Crystal record: InBPSb (P21/m)

This crystal was derived from InAlPSb (P21/m; itself made from InSb by substitution) by replacing Al by B.

Method
We optimised the atoms and lattice with plane-wave PBEsol in our DFT code, keeping the symmetry. For comparison we relaxed it with the hybrid HSE06 (our DFT code), the machine-learned potential PET-OMat-S and OFR2 (VASP).

Computing times, on virtual CPUs of a shared AMD EPYC server
Method | k-points | One run
PBEsol (our DFT code) | 10×7×4 | 53 s on 1 CPU
OFR2 (VASP) | 10×7×4 | not given
r2SCAN (our DFT code) | 10×7×4 | 54 s on 1 CPU
HSE06 (our DFT code) | 8×6×3 | 94 s on 2 CPUs
PET-OMat-S | n/a | under 1 s on 1 CPU
One run is the wall time to compute the 8-atom cell from scratch, at fixed geometry with those k-points, plus any analysis of its bands, orbitals and charges, which differs between methods.

An atom moved by 1.1 Å as the cell relaxed, so its bonds may not be those that it was built with. The cell's proportions changed by 32% as it relaxed. A machine-learned potential finds that this structure, once disturbed, distorts and gains at least 227 meV per atom. The relaxed crystal lies within 0.1 Å of the higher symmetry Cmcm. In a test of crystals so near a higher symmetry, about one in twenty had stopped over 1 meV per atom short of its minimum. The formation energy's elemental references include orthorhombic P. HSE06 tends to make a metal's bands too wide and its moments too large, so a GGA is often nearer to measurement. OFR2 is an orbital-free form of r2SCAN, made for metals, which takes the density's Laplacian in place of the kinetic energy density. The density of states is a broadened average over interpolated bands, and can be 20% or more from the value at the Fermi level itself. A review of the runs doubts the volume per atom, density of states, highest phonon at Γ and formation energy from r2SCAN (our DFT code), as this method may have relaxed the cell to another structure than the given one.

Structure
data_InBPSb
_symmetry_space_group_name_H-M 'P21/m'
_symmetry_Int_Tables_number 11
_cell_length_a 3.185
_cell_length_b 5.515
_cell_length_c 9.506
_cell_angle_alpha 90
_cell_angle_beta 99.55
_cell_angle_gamma 90
loop_
_atom_site_label
_atom_site_fract_x
_atom_site_fract_y
_atom_site_fract_z
B1 0.0536 0.75 0.6096
P1 0.4988 0.25 0.4961
In1 0.3568 0.75 0.2113
Sb1 0.8295 0.25 0.1536

Properties
Property | PBEsol | HSE06 | PET-OMat-S | OFR2
Formation energy (eV/atom) | 0.229 | 0.239 | 0.221 | 0.196
Volume per atom (Å³) | 20.59 | 21.11 | 22.17 | 21.01
Density of states at E_F (states/eV per atom) | 0.34 | 0.24 | n/a | 0.36
Highest phonon at Γ (cm⁻¹) | 837 | 823 | 831 | n/a

It has no band gap in PBEsol. It has none in HSE06 either.

Stability
At 0 K, PBEsol finds it unstable, with imaginary vibration at the zone centre (down to 180i cm⁻¹). In PBEsol it is unstable against its elements.